Computed properties of AlLaCu (P4/nmm)

This crystal was derived from MgLaCu (P4/nmm) by replacing Mg by Al.

Method
The geometry is from r2SCAN (500 eV cutoff) under symmetry constraints. Values from the hybrid HSE06 follow a separate relaxation.

Computing times, on virtual CPUs of a shared AMD EPYC server
Method | k-points | One run
r2SCAN | 10×10×5 | 41 s on 1 CPU
r2SCAN+SOC | 10×10×5 | 2.3 min on 2 CPUs
HSE06 | 8×8×4 | 44 s on 4 CPUs
One run is the wall time to compute the 6-atom cell from scratch, at fixed geometry with those k-points, plus any analysis of its bands, orbitals and charges, which differs between methods.

The plasma energy is the unscreened one, from the bands' slopes on the Fermi surface, which was sampled on a fine grid of its own, and not on the k-mesh. It is not the plasmon's energy, which is shifted by transitions between bands. Among metals that have been measured, Drude fits to optical data mostly come within 10% of such values for simple and noble metals. They are up to about 40% lower for transition metals and their compounds, and lower still for strongly correlated ones. The mean over directions is a root mean square, and can be far from the value in any one direction: here the values in the basal plane and along c differ by a factor of up to 1.6. The resistivity is only the part that phonons cause in a perfect, ordered crystal, by the Boltzmann equation with harmonic phonons and no thermal expansion. In tests, half of 74 compounds measured 1.1 to 2 times r2SCAN's value, or 1.2 to 2.1 times PBEsol's, in part from their defects. A quarter measured more, carbides often several times as much, and a few about a third less than was computed. The mean over directions is the inverse of the mean conductivity, and is near a polycrystal's value. HSE06 tends to make a metal's bands too wide and its moments too large, so a GGA is often nearer to measurement.

Properties
Property | r2SCAN | HSE06
Formation energy (eV/atom) | −0.356 | −0.356
Volume per atom (Å³) | 21.22 | 22.09
Resistivity from phonons at 300 K (mean over directions), in μΩ cm | 48.0 | n/a
Drude plasma energy (mean over directions), in eV | 3.91 | n/a

It has no band gap in r2SCAN. It has none in HSE06 either. The machine-learned potential PET-OMAD-S has no result, as it relaxes the parent to another structure.

Stability
At 0 K, r2SCAN finds no imaginary vibration in a supercell of 108 atoms.

Structure
The crystal is tetragonal (P4/nmm). Its primitive cell in POSCAR format:
AlLaCu
1.0
4.2308 0 0
0 4.2308 0
0 0 7.1143
Al Cu La
2 2 2
Direct
0 0 0
0.5 0.5 0
0.5 0 0.8064
0 0.5 0.1936
0.5 0 0.348
0 0.5 0.652